Relaxed structures: Sc2Si2O7

In Sc2Si2O7, a fraction x of the Si atoms was replaced by Ge. Every composition used one cell of 22 atoms with 4 of these sites, and the atoms and the lattice relaxed.

Sc2Si2O7 (Fd-3m), relaxed in WC (GPAW):
{"group": "Fd-3m", "origin": 2, "cell": {"a": 9.301}, "sites": [["O", "8a", 0.125, 0.125, 0.125], ["O", "48f", 0.0753, 0.375, 0.875], ["Sc", "16c", 0, 0, 0], ["Si", "16d", 0, 0, 0.5]]}

Sc4Si3GeO14 (R-3m), relaxed in PBEsol (VASP):
{"group": "R-3m", "cell": {"a": 6.617, "c": 16.288}, "sites": [["Ge", "3b", 0, 0, 0.5], ["O", "6c", 0, 0, 0.124], ["O", "18h", 0.0516, 0.5258, 0.1081], ["O", "18h", 0.0677, 0.5338, 0.3548], ["Sc", "3a", 0, 0, 0], ["Sc", "9d", 0, 0.5, 0.5], ["Si", "9e", 0, 0.5, 0]]}

Sc2SiGeO7 (Imma), unstable to distortion according to a learned potential, relaxed in PBEsol (VASP):
{"group": "Imma", "cell": {"a": 6.671, "b": 6.696, "c": 9.458}, "sites": [["Ge", "4a", 0, 0, 0], ["O", "4e", 0, 0.25, 0.0894], ["O", "4e", 0, 0.25, 0.3768], ["O", "4e", 0, 0.25, 0.6831], ["O", "16j", 0.211, 0.0528, 0.8741], ["Sc", "4b", 0, 0, 0.5], ["Sc", "4c", 0.25, 0.25, 0.25], ["Si", "4d", 0.25, 0.25, 0.75]]}

Sc2SiGeO7 (Imma), unstable to distortion according to a learned potential, relaxed in WC (GPAW):
{"group": "Imma", "cell": {"a": 6.678, "b": 6.701, "c": 9.467}, "sites": [["Ge", "4a", 0, 0, 0], ["O", "4e", 0, 0.25, 0.0901], ["O", "4e", 0, 0.25, 0.3769], ["O", "4e", 0, 0.25, 0.6827], ["O", "16j", 0.2117, 0.0522, 0.8742], ["Sc", "4b", 0, 0, 0.5], ["Sc", "4c", 0.25, 0.25, 0.25], ["Si", "4d", 0.25, 0.25, 0.75]]}

Sc4SiGe3O14 (R-3m), unstable to distortion according to a learned potential, relaxed in PBEsol (VASP):
{"group": "R-3m", "cell": {"a": 6.743, "c": 16.508}, "sites": [["Ge", "9d", 0, 0.5, 0.5], ["O", "6c", 0, 0, 0.3741], ["O", "18h", 0.055, 0.5275, 0.864], ["O", "18h", 0.071, 0.5355, 0.611], ["Sc", "3b", 0, 0, 0.5], ["Sc", "9e", 0, 0.5, 0], ["Si", "3a", 0, 0, 0]]}
